Relaxed structures: Hf3CN2

Biaxial strain was applied to Hf3CN2 in the (001) plane. Positive strain is tensile. Indices refer to the conventional cell of the ordered crystal (C2/m). On the cubic axes of the simpler crystal in which C and N aren't told apart, (001) is of the type {511}. The atoms and the rest of the lattice relaxed, so that the only stress is the imposed one.

Hf3CN2 (C2/m), relaxed in r2SCAN (VASP):
{"group": "C2/m", "cell": {"a": 16.722, "b": 3.22, "c": 5.581, "beta": 109.48}, "sites": [["C", "4i", 0.0849, 0.5, 0.9168], ["Hf", "2a", 0, 0, 0], ["Hf", "2d", 0, 0.5, 0.5], ["Hf", "4i", 0.1654, 0.5, 0.3297], ["Hf", "4i", 0.1656, 0, 0.834], ["N", "4i", 0.0847, 0, 0.4192], ["N", "4i", 0.2493, 0, 0.2528]]}

Hf3CN2 (C2/m), relaxed in PBEsol (VASP):
{"group": "C2/m", "cell": {"a": 16.638, "b": 3.203, "c": 5.552, "beta": 109.48}, "sites": [["C", "4i", 0.0847, 0.5, 0.9168], ["Hf", "2a", 0, 0, 0], ["Hf", "2d", 0, 0.5, 0.5], ["Hf", "4i", 0.1657, 0.5, 0.3309], ["Hf", "4i", 0.1661, 0, 0.8337], ["N", "4i", 0.0843, 0, 0.4186], ["N", "4i", 0.2492, 0, 0.252]]}

Hf3CN2 (C2/m), relaxed in AM05 (SIESTA):
{"group": "C2/m", "cell": {"a": 16.662, "b": 3.209, "c": 5.56, "beta": 109.48}, "sites": [["C", "4i", 0.0846, 0.5, 0.9168], ["Hf", "2a", 0, 0, 0], ["Hf", "2d", 0, 0.5, 0.5], ["Hf", "4i", 0.1656, 0.5, 0.3305], ["Hf", "4i", 0.1659, 0, 0.8339], ["N", "4i", 0.0844, 0, 0.4188], ["N", "4i", 0.2492, 0, 0.2521]]}

Hf3CN2 (C2/m), -1% biaxial strain in the (001) plane, relaxed in r2SCAN (VASP):
{"group": "C2/m", "cell": {"a": 16.554, "b": 3.187, "c": 5.602, "beta": 109.34}, "sites": [["C", "4i", 0.0849, 0.5, 0.9165], ["Hf", "2a", 0, 0, 0], ["Hf", "2d", 0, 0.5, 0.5], ["Hf", "4i", 0.1653, 0.5, 0.3288], ["Hf", "4i", 0.1659, 0, 0.8337], ["N", "4i", 0.0847, 0, 0.4193], ["N", "4i", 0.2494, 0, 0.2533]]}

Hf3CN2 (C2/m), -1% biaxial strain in the (001) plane, relaxed in PBEsol (VASP):
{"group": "C2/m", "cell": {"a": 16.471, "b": 3.171, "c": 5.575, "beta": 109.4}, "sites": [["C", "4i", 0.0847, 0.5, 0.9167], ["Hf", "2a", 0, 0, 0], ["Hf", "2d", 0, 0.5, 0.5], ["Hf", "4i", 0.1656, 0.5, 0.3303], ["Hf", "4i", 0.1664, 0, 0.8334], ["N", "4i", 0.0843, 0, 0.4188], ["N", "4i", 0.2493, 0, 0.2524]]}

Hf3CN2 (C2/m), -1% biaxial strain in the (001) plane, relaxed in AM05 (SIESTA):
{"group": "C2/m", "cell": {"a": 16.496, "b": 3.177, "c": 5.582, "beta": 109.38}, "sites": [["C", "4i", 0.0846, 0.5, 0.9166], ["Hf", "2a", 0, 0, 0], ["Hf", "2d", 0, 0.5, 0.5], ["Hf", "4i", 0.1655, 0.5, 0.3297], ["Hf", "4i", 0.1661, 0, 0.8335], ["N", "4i", 0.0844, 0, 0.4189], ["N", "4i", 0.2494, 0, 0.2525]]}

Hf3CN2 (C2/m), -2% biaxial strain in the (001) plane, relaxed in r2SCAN (VASP):
{"group": "C2/m", "cell": {"a": 16.387, "b": 3.155, "c": 5.627, "beta": 109.25}, "sites": [["C", "4i", 0.0848, 0.5, 0.9163], ["Hf", "2a", 0, 0, 0], ["Hf", "2d", 0, 0.5, 0.5], ["Hf", "4i", 0.1652, 0.5, 0.328], ["Hf", "4i", 0.1662, 0, 0.8334], ["N", "4i", 0.0847, 0, 0.4195], ["N", "4i", 0.2495, 0, 0.2539]]}

Hf3CN2 (C2/m), -2% biaxial strain in the (001) plane, relaxed in PBEsol (VASP):
{"group": "C2/m", "cell": {"a": 16.305, "b": 3.139, "c": 5.6, "beta": 109.38}, "sites": [["C", "4i", 0.0847, 0.5, 0.9165], ["Hf", "2a", 0, 0, 0], ["Hf", "2d", 0, 0.5, 0.5], ["Hf", "4i", 0.1655, 0.5, 0.3296], ["Hf", "4i", 0.1666, 0, 0.8332], ["N", "4i", 0.0844, 0, 0.419], ["N", "4i", 0.2494, 0, 0.2528]]}

Hf3CN2 (C2/m), -2% biaxial strain in the (001) plane, relaxed in AM05 (SIESTA):
{"group": "C2/m", "cell": {"a": 16.329, "b": 3.145, "c": 5.608, "beta": 109.34}, "sites": [["C", "4i", 0.0846, 0.5, 0.9163], ["Hf", "2a", 0, 0, 0], ["Hf", "2d", 0, 0.5, 0.5], ["Hf", "4i", 0.1654, 0.5, 0.3288], ["Hf", "4i", 0.1663, 0, 0.8332], ["N", "4i", 0.0845, 0, 0.4191], ["N", "4i", 0.2494, 0, 0.2531]]}

Hf3CN2 (C2/m), -3% biaxial strain in the (001) plane, relaxed in r2SCAN (VASP):
{"group": "C2/m", "cell": {"a": 16.22, "b": 3.123, "c": 5.656, "beta": 109.22}, "sites": [["C", "4i", 0.0848, 0.5, 0.916], ["Hf", "2a", 0, 0, 0], ["Hf", "2d", 0, 0.5, 0.5], ["Hf", "4i", 0.1651, 0.5, 0.3272], ["Hf", "4i", 0.1665, 0, 0.8333], ["N", "4i", 0.0848, 0, 0.4199], ["N", "4i", 0.2496, 0, 0.2546]]}

Hf3CN2 (C2/m), -3% biaxial strain in the (001) plane, relaxed in PBEsol (VASP):
{"group": "C2/m", "cell": {"a": 16.139, "b": 3.107, "c": 5.63, "beta": 109.4}, "sites": [["C", "4i", 0.0846, 0.5, 0.9163], ["Hf", "2a", 0, 0, 0], ["Hf", "2d", 0, 0.5, 0.5], ["Hf", "4i", 0.1654, 0.5, 0.329], ["Hf", "4i", 0.1668, 0, 0.833], ["N", "4i", 0.0845, 0, 0.4193], ["N", "4i", 0.2495, 0, 0.2535]]}

Hf3CN2 (C2/m), -3% biaxial strain in the (001) plane, relaxed in AM05 (SIESTA):
{"group": "C2/m", "cell": {"a": 16.163, "b": 3.113, "c": 5.636, "beta": 109.34}, "sites": [["C", "4i", 0.0845, 0.5, 0.9161], ["Hf", "2a", 0, 0, 0], ["Hf", "2d", 0, 0.5, 0.5], ["Hf", "4i", 0.1652, 0.5, 0.3281], ["Hf", "4i", 0.1666, 0, 0.8331], ["N", "4i", 0.0846, 0, 0.4194], ["N", "4i", 0.2496, 0, 0.2538]]}

Hf3CN2 (C2/m), -3% biaxial strain in the (001) plane, other dimensions held, relaxed in r2SCAN (VASP):
{"group": "C2/m", "cell": {"a": 16.22, "b": 3.123, "c": 5.563, "beta": 108.94}, "sites": [["C", "4i", 0.0848, 0.5, 0.9163], ["Hf", "2a", 0, 0, 0], ["Hf", "2d", 0, 0.5, 0.5], ["Hf", "4i", 0.1652, 0.5, 0.3285], ["Hf", "4i", 0.1665, 0, 0.8334], ["N", "4i", 0.0846, 0, 0.4194], ["N", "4i", 0.2495, 0, 0.2538]]}

Hf3CN2 (C2/m), -3% biaxial strain in the (001) plane, other dimensions held, relaxed in PBEsol (VASP):
{"group": "C2/m", "cell": {"a": 16.139, "b": 3.107, "c": 5.534, "beta": 108.94}, "sites": [["C", "4i", 0.0846, 0.5, 0.9165], ["Hf", "2a", 0, 0, 0], ["Hf", "2d", 0, 0.5, 0.5], ["Hf", "4i", 0.1655, 0.5, 0.3298], ["Hf", "4i", 0.1668, 0, 0.833], ["N", "4i", 0.0843, 0, 0.4188], ["N", "4i", 0.2494, 0, 0.2527]]}

Hf3CN2 (C2/m), -3% biaxial strain in the (001) plane, other dimensions held, relaxed in AM05 (SIESTA):
{"group": "C2/m", "cell": {"a": 16.163, "b": 3.113, "c": 5.541, "beta": 108.94}, "sites": [["C", "4i", 0.0845, 0.5, 0.9163], ["Hf", "2a", 0, 0, 0], ["Hf", "2d", 0, 0.5, 0.5], ["Hf", "4i", 0.1654, 0.5, 0.3292], ["Hf", "4i", 0.1666, 0, 0.8331], ["N", "4i", 0.0843, 0, 0.4189], ["N", "4i", 0.2494, 0, 0.253]]}
